Relaxed structures: BaNiCu2

In BaNiCu2, one Cu atom in 16 was replaced by Fe, Zn or Pd. All runs used one cell of 32 atoms, in which the atoms and the lattice relaxed.

Fe substituting for Cu in BaNiCu2 (R-3m), 1 in 16, spin-polarized, relaxed in r2SCAN:
{"group": "R3m", "cell": {"a": 8.356, "c": 32.791}, "sites": [["Ba", "3a", 0, 0, 0.0017], ["Ba", "3a", 0, 0, 0.4995], ["Ba", "9b", 0.0015, 0.5008, 0.5002], ["Ba", "9b", 0.1667, 0.3335, 0.3334], ["Cu", "3a", 0, 0, 0.0931], ["Cu", "3a", 0, 0, 0.4073], ["Cu", "3a", 0, 0, 0.5923], ["Cu", "9b", 0.1667, 0.3333, 0.4255], ["Cu", "9b", 0.1667, 0.3334, 0.741], ["Cu", "9b", 0.1671, 0.3341, 0.2407], ["Cu", "9b", 0.1686, 0.3371, 0.9265], ["Fe", "3a", 0, 0, 0.9084], ["Ni", "3a", 0, 0, 0.2507], ["Ni", "3a", 0, 0, 0.7491], ["Ni", "9b", 0.1667, 0.3334, 0.0831], ["Ni", "9b", 0.1687, 0.3374, 0.5822]]}

Fe substituting for Cu in BaNiCu2 (R-3m), 1 in 16, spin-polarized, relaxed in PBEsol:
{"group": "R3m", "cell": {"a": 8.292, "c": 32.148}, "sites": [["Ba", "3a", 0, 0, 0.0005], ["Ba", "3a", 0, 0, 0.4993], ["Ba", "9b", 0.0004, 0.5002, 0.5001], ["Ba", "9b", 0.1681, 0.3362, 0.333], ["Cu", "3a", 0, 0, 0.0932], ["Cu", "3a", 0, 0, 0.4068], ["Cu", "3a", 0, 0, 0.9073], ["Cu", "9b", 0.0001, 0.5, 0.4074], ["Cu", "9b", 0.0002, 0.5001, 0.0927], ["Cu", "9b", 0.0012, 0.5006, 0.5931], ["Cu", "9b", 0.0029, 0.5014, 0.9064], ["Fe", "3a", 0, 0, 0.5913], ["Ni", "3a", 0, 0, 0.2496], ["Ni", "3a", 0, 0, 0.7509], ["Ni", "9b", 0.0001, 0.5001, 0.7502], ["Ni", "9b", 0.0055, 0.5027, 0.2509]]}

Zn substituting for Cu in BaNiCu2 (R-3m), 1 in 16, relaxed in r2SCAN:
{"group": "R3m", "cell": {"a": 8.366, "c": 32.79}, "sites": [["Ba", "3a", 0, 0, 0.5], ["Ba", "3a", 0, 0, 0.998], ["Ba", "9b", 0.0002, 0.5001, 0.9999], ["Ba", "9b", 0.004, 0.502, 0.5006], ["Cu", "3a", 0, 0, 0.4072], ["Cu", "3a", 0, 0, 0.5924], ["Cu", "3a", 0, 0, 0.907], ["Cu", "9b", 0.0001, 0.5001, 0.9076], ["Cu", "9b", 0.0004, 0.5002, 0.0925], ["Cu", "9b", 0.0021, 0.5011, 0.4072], ["Cu", "9b", 0.1668, 0.3335, 0.9259], ["Ni", "3a", 0, 0, 0.2508], ["Ni", "3a", 0, 0, 0.7512], ["Ni", "9b", 0.0001, 0.5, 0.2498], ["Ni", "9b", 0.1669, 0.3338, 0.0831], ["Zn", "3a", 0, 0, 0.0936]]}

Zn substituting for Cu in BaNiCu2 (R-3m), 1 in 16, relaxed in PBEsol:
{"group": "R3m", "cell": {"a": 8.313, "c": 32.16}, "sites": [["Ba", "3a", 0, 0, 0.0017], ["Ba", "3a", 0, 0, 0.5001], ["Ba", "9b", 0.1667, 0.3334, 0.3335], ["Ba", "9b", 0.1689, 0.3378, 0.8327], ["Cu", "3a", 0, 0, 0.0932], ["Cu", "3a", 0, 0, 0.4073], ["Cu", "3a", 0, 0, 0.5933], ["Cu", "9b", 0.0002, 0.5001, 0.407], ["Cu", "9b", 0.1668, 0.3335, 0.4261], ["Cu", "9b", 0.1669, 0.3338, 0.2405], ["Cu", "9b", 0.1678, 0.3355, 0.9265], ["Ni", "3a", 0, 0, 0.2486], ["Ni", "3a", 0, 0, 0.7494], ["Ni", "9b", 0.0004, 0.5002, 0.2504], ["Ni", "9b", 0.1667, 0.3334, 0.0835], ["Zn", "3a", 0, 0, 0.9058]]}

Pd substituting for Cu in BaNiCu2 (R-3m), 1 in 16, relaxed in r2SCAN:
{"group": "R3m", "cell": {"a": 8.383, "c": 32.642}, "sites": [["Ba", "3a", 0, 0, 0.0013], ["Ba", "3a", 0, 0, 0.4992], ["Ba", "9b", 0.0001, 0.5, 0.9997], ["Ba", "9b", 0.1673, 0.3346, 0.8335], ["Cu", "3a", 0, 0, 0.4066], ["Cu", "3a", 0, 0, 0.5918], ["Cu", "3a", 0, 0, 0.9084], ["Cu", "9b", 0, 0.5, 0.9075], ["Cu", "9b", 0.0001, 0.5001, 0.5926], ["Cu", "9b", 0.0046, 0.5023, 0.4073], ["Cu", "9b", 0.1668, 0.3335, 0.4256], ["Ni", "3a", 0, 0, 0.2504], ["Ni", "3a", 0, 0, 0.7494], ["Ni", "9b", 0.0001, 0.5, 0.25], ["Ni", "9b", 0.1696, 0.3391, 0.0827], ["Pd", "3a", 0, 0, 0.0962]]}

Pd substituting for Cu in BaNiCu2 (R-3m), 1 in 16, relaxed in PBEsol:
{"group": "R3m", "cell": {"a": 8.327, "c": 32.058}, "sites": [["Ba", "3a", 0, 0, 0.0008], ["Ba", "3a", 0, 0, 0.4988], ["Ba", "9b", 0.0011, 0.5005, 0.9998], ["Ba", "9b", 0.1667, 0.3333, 0.8335], ["Cu", "3a", 0, 0, 0.0939], ["Cu", "3a", 0, 0, 0.5921], ["Cu", "3a", 0, 0, 0.9078], ["Cu", "9b", 0.0002, 0.5001, 0.4073], ["Cu", "9b", 0.1667, 0.3334, 0.9262], ["Cu", "9b", 0.1667, 0.3334, 0.2403], ["Cu", "9b", 0.1687, 0.3373, 0.4265], ["Ni", "3a", 0, 0, 0.2496], ["Ni", "3a", 0, 0, 0.7507], ["Ni", "9b", 0.0054, 0.5027, 0.7507], ["Ni", "9b", 0.1667, 0.3334, 0.5833], ["Pd", "3a", 0, 0, 0.4032]]}
